Computed properties of Cs3Bi2AsF18 (P-3)

Cs3Bi2AsF18 was derived from CsSbF6 (R-3) by replacing Sb by As, then replacing 66.7% of the As by Bi in an ordered pattern.

VASP relaxed the cell in r2SCAN, with PBE PAW potentials (F, As, Cs_sv, Bi_d), a 520 eV cutoff, Gaussian smearing of 0.02 eV. That geometry also served for the hybrid HSE06@PBE (GPAW). A copy was also relaxed with LDA (GPAW) and the machine-learned potential PET-MAD-S 1.6.

Computing times, on virtual CPUs of a shared server
Method | k-points | One run
r2SCAN (VASP) | 4×4×3 | not given
r2SCAN (GPAW) | 4×4×3 | 29 min on 8 CPUs
LDA (GPAW) | 4×4×3 | 4.5 min on 6 CPUs
SCAN (GPAW) | 4×4×3 | 27 min on 8 CPUs
HSE06@PBE (GPAW) | 2×2×2 | 3.2 min on 6 CPUs
PET-MAD-S 1.6 | n/a | under 1 s on 1 CPU
One run is the wall time to compute the 24-atom cell from scratch, at fixed geometry with those k-points, plus any analysis of its bands, orbitals and charges, which differs between methods.

Spin-orbit coupling is left out of the properties listed below, though the crystal holds Bi.

Property | Method and value
Band gap (eV) | r2SCAN gives 3.59, HSE06@PBE gives 5.20, LDA gives 3.31
Formation energy (eV/atom) | r2SCAN gives −2.490, LDA gives −2.492, PET-MAD-S 1.6 gives −2.514
Volume per atom (Å³) | r2SCAN gives 17.98, LDA gives 16.12, PET-MAD-S 1.6 gives 18.42
Bulk modulus (GPa) | PET-MAD-S 1.6 gives 14
Harmonic-mean electron mass (m_e) | r2SCAN gives 1.754, LDA gives 1.239

In r2SCAN the gap is nearly direct in this ordered cell; the valence edge is mainly F p; the conduction edge is mainly F p and Bi s.

At 0 K, PET-MAD-S 1.6 finds no imaginary vibration at the zone centre.

The crystal is trigonal, P-3 (No. 147), with a = 7.860 Å, c = 8.063 Å. Its sites are F 6g (0.1566, 0.1985, 0.126), 6g (0.1569, 0.4404, 0.505), 6g (0.4937, 0.1058, 0.198); Bi 2d (2/3, 1/3, 0.347); As 1a (0, 0, 0); Cs 2d (1/3, 2/3, 0.150), 1b (0, 0, 1/2). Bi has 6 F at 2.01 Å; As has 6 F at 1.75 Å.